Relaxed structures: AlBP2

Hydrostatic pressure was applied to AlBP2. The atoms and the lattice relaxed at each pressure.

AlBP2 (P-4m2), relaxed in PBEsol (GPAW):
{"group": "P-4m2", "cell": {"a": 3.472, "c": 5.221}, "sites": [["Al", "1a", 0, 0, 0], ["B", "1c", 0.5, 0.5, 0.5], ["P", "2g", 0, 0.5, 0.2934]]}

AlBP2 (P-4m2), relaxed in PBE+D3(BJ) (VASP):
{"group": "P-4m2", "cell": {"a": 3.459, "c": 5.199}, "sites": [["Al", "1a", 0, 0, 0], ["B", "1c", 0.5, 0.5, 0.5], ["P", "2g", 0, 0.5, 0.2928]]}

AlBP2 (P-4m2), at 5 GPa, relaxed in PBEsol (GPAW):
{"group": "P-4m2", "cell": {"a": 3.42, "c": 5.17}, "sites": [["Al", "1a", 0, 0, 0], ["B", "1c", 0.5, 0.5, 0.5], ["P", "2g", 0, 0.5, 0.2942]]}

AlBP2 (P-4m2), at 5 GPa, relaxed in PBE+D3(BJ) (VASP):
{"group": "P-4m2", "cell": {"a": 3.407, "c": 5.149}, "sites": [["Al", "1a", 0, 0, 0], ["B", "1c", 0.5, 0.5, 0.5], ["P", "2g", 0, 0.5, 0.2936]]}

AlBP2 (P-4m2), at 5 GPa, relaxed in r2SCAN (GPAW):
{"group": "P-4m2", "cell": {"a": 3.44, "c": 5.167}, "sites": [["Al", "1a", 0, 0, 0], ["B", "1c", 0.5, 0.5, 0.5], ["P", "2g", 0, 0.5, 0.2918]]}

AlBP2 (P-4m2), at 10 GPa, relaxed in PBEsol (GPAW):
{"group": "P-4m2", "cell": {"a": 3.375, "c": 5.127}, "sites": [["Al", "1a", 0, 0, 0], ["B", "1c", 0.5, 0.5, 0.5], ["P", "2g", 0, 0.5, 0.2949]]}

AlBP2 (P-4m2), at 10 GPa, relaxed in PBE+D3(BJ) (VASP):
{"group": "P-4m2", "cell": {"a": 3.362, "c": 5.107}, "sites": [["Al", "1a", 0, 0, 0], ["B", "1c", 0.5, 0.5, 0.5], ["P", "2g", 0, 0.5, 0.2944]]}

AlBP2 (P-4m2), at 10 GPa, relaxed in r2SCAN (GPAW):
{"group": "P-4m2", "cell": {"a": 3.396, "c": 5.123}, "sites": [["Al", "1a", 0, 0, 0], ["B", "1c", 0.5, 0.5, 0.5], ["P", "2g", 0, 0.5, 0.2926]]}

AlBP2 (P-4m2), at 15 GPa, relaxed in PBEsol (GPAW):
{"group": "P-4m2", "cell": {"a": 3.335, "c": 5.09}, "sites": [["Al", "1a", 0, 0, 0], ["B", "1c", 0.5, 0.5, 0.5], ["P", "2g", 0, 0.5, 0.2955]]}

AlBP2 (P-4m2), at 15 GPa, relaxed in PBE+D3(BJ) (VASP):
{"group": "P-4m2", "cell": {"a": 3.323, "c": 5.071}, "sites": [["Al", "1a", 0, 0, 0], ["B", "1c", 0.5, 0.5, 0.5], ["P", "2g", 0, 0.5, 0.295]]}

AlBP2 (P-4m2), at 15 GPa, relaxed in r2SCAN (GPAW):
{"group": "P-4m2", "cell": {"a": 3.356, "c": 5.086}, "sites": [["Al", "1a", 0, 0, 0], ["B", "1c", 0.5, 0.5, 0.5], ["P", "2g", 0, 0.5, 0.2933]]}

AlBP2 (P-4m2), at 20 GPa, relaxed in PBEsol (GPAW):
{"group": "P-4m2", "cell": {"a": 3.298, "c": 5.059}, "sites": [["Al", "1a", 0, 0, 0], ["B", "1c", 0.5, 0.5, 0.5], ["P", "2g", 0, 0.5, 0.2961]]}

AlBP2 (P-4m2), at 20 GPa, relaxed in PBE+D3(BJ) (VASP):
{"group": "P-4m2", "cell": {"a": 3.287, "c": 5.039}, "sites": [["Al", "1a", 0, 0, 0], ["B", "1c", 0.5, 0.5, 0.5], ["P", "2g", 0, 0.5, 0.2956]]}

AlBP2 (P-4m2), at 20 GPa, relaxed in r2SCAN (GPAW):
{"group": "P-4m2", "cell": {"a": 3.32, "c": 5.053}, "sites": [["Al", "1a", 0, 0, 0], ["B", "1c", 0.5, 0.5, 0.5], ["P", "2g", 0, 0.5, 0.2939]]}
